Relaxed structures: FeCoSe3

In FeCoSe3, every Fe atom was replaced by Al or Ni. Each began in the structure of FeCoSe3, and the atoms and the lattice relaxed within its symmetry.

FeCoSe3 (Cmc21), relaxed in r2SCAN (VASP):
{"group": "Cmc2_1", "cell": {"a": 3.501, "b": 18.387, "c": 4.899}, "sites": [["Co", "4a", 0, 0.0201, 0.0032], ["Fe", "4a", 0, 0.3275, 0.9956], ["Se", "4a", 0, 0.1289, 0.7775], ["Se", "4a", 0, 0.2127, 0.2085], ["Se", "4a", 0, 0.4453, 0.7967]]}

AlCoSe3 (Cmc21), relaxed in PBEsol (VASP):
{"group": "Cmc2_1", "cell": {"a": 3.643, "b": 18.837, "c": 5.246}, "sites": [["Al", "4a", 0, 0.3255, 0.482], ["Co", "4a", 0, 0.0019, 0.487], ["Se", "4a", 0, 0.1049, 0.7477], ["Se", "4a", 0, 0.2084, 0.2722], ["Se", "4a", 0, 0.4504, 0.7296]]}

NiCoSe3 (Cmc21), relaxed in PBEsol (VASP):
{"group": "Cmc2_1", "cell": {"a": 3.571, "b": 18.127, "c": 4.948}, "sites": [["Co", "4a", 0, 0.0104, 0.4784], ["Ni", "4a", 0, 0.3285, 0.5051], ["Se", "4a", 0, 0.1164, 0.7386], ["Se", "4a", 0, 0.2135, 0.2839], ["Se", "4a", 0, 0.4465, 0.7125]]}

AlCoSe3 (Cmc21), held on the lattice of FeCoSe3, relaxed in r2SCAN (VASP):
{"group": "Cmc2_1", "cell": {"a": 3.501, "b": 18.385, "c": 4.899}, "sites": [["Al", "4a", 0, 0.3272, 0.0117], ["Co", "4a", 0, 0.001, 0.0191], ["Se", "4a", 0, 0.1084, 0.7659], ["Se", "4a", 0, 0.21, 0.2133], ["Se", "4a", 0, 0.4476, 0.7715]]}

AlCoSe3 (Cmc21), held on the lattice of FeCoSe3, relaxed in PBEsol (VASP):
{"group": "Cmc2_1", "cell": {"a": 3.46, "b": 18.272, "c": 4.837}, "sites": [["Al", "4a", 0, 0.3277, 0.4885], ["Co", "4a", 0, 0.001, 0.4782], ["Se", "4a", 0, 0.1086, 0.7285], ["Se", "4a", 0, 0.209, 0.2971], ["Se", "4a", 0, 0.4475, 0.7262]]}
